Relaxed structures: MoReS3Se

A uniaxial stress strained MoReS3Se along [1-100]. Positive strain is tensile. The atoms and the rest of the lattice relaxed, so that the only stress is the imposed one.

MoReS3Se (P3m1), -3% uniaxial strain along [1-100], relaxed in PBE+D3(BJ):
{"group": "Cm", "cell": {"a": 5.271, "b": 3.148, "c": 12.467, "beta": 90.02}, "sites": [["Mo", "2a", 0.3345, 0, 0.7469], ["Re", "2a", 0.1658, 0.5, 0.2619], ["S", "2a", 0.17, 0.5, 0.6197], ["S", "2a", 0.1703, 0.5, 0.8743], ["S", "2a", 0.3289, 0, 0.3854], ["Se", "2a", 0.3305, 0, 0.1118]]}

MoReS3Se (P3m1), -1.5% uniaxial strain along [1-100], relaxed in PBE+D3(BJ):
{"group": "Cm", "cell": {"a": 5.352, "b": 3.142, "c": 12.404, "beta": 90.01}, "sites": [["Mo", "2a", 0.3339, 0, 0.7471], ["Re", "2a", 0.1662, 0.5, 0.2616], ["S", "2a", 0.1683, 0.5, 0.6198], ["S", "2a", 0.1684, 0.5, 0.8747], ["S", "2a", 0.3312, 0, 0.3848], ["Se", "2a", 0.332, 0, 0.112]]}

MoReS3Se (P3m1), +1.5% uniaxial strain along [1-100], relaxed in PBE+D3(BJ):
{"group": "Cm", "cell": {"a": 5.515, "b": 3.134, "c": 12.272, "beta": 90.01}, "sites": [["Mo", "2a", 0.1672, 0.5, 0.7477], ["Re", "2a", 0.333, 0, 0.261], ["S", "2a", 0.1648, 0.5, 0.3833], ["S", "2a", 0.3347, 0, 0.6202], ["S", "2a", 0.3349, 0, 0.8754], ["Se", "2a", 0.1655, 0.5, 0.1124]]}

MoReS3Se (P3m1), +3% uniaxial strain along [1-100], relaxed in PBE+D3(BJ):
{"group": "Cm", "cell": {"a": 5.597, "b": 3.131, "c": 12.201, "beta": 90.02}, "sites": [["Mo", "2a", 0.1677, 0.5, 0.7479], ["Re", "2a", 0.3327, 0, 0.2605], ["S", "2a", 0.163, 0.5, 0.3825], ["S", "2a", 0.3361, 0, 0.6204], ["S", "2a", 0.3362, 0, 0.8758], ["Se", "2a", 0.1644, 0.5, 0.1128]]}

MoReS3Se (P3m1), +3% uniaxial strain along [1-100], other dimensions held, relaxed in PBE+D3(BJ):
{"group": "Cm", "cell": {"a": 5.597, "b": 3.137, "c": 12.342, "beta": 90.0}, "sites": [["Mo", "2a", 0.1677, 0.5, 0.252], ["Re", "2a", 0.3326, 0, 0.7395], ["S", "2a", 0.163, 0.5, 0.619], ["S", "2a", 0.336, 0, 0.1255], ["S", "2a", 0.336, 0, 0.3781], ["Se", "2a", 0.1646, 0.5, 0.8859]]}
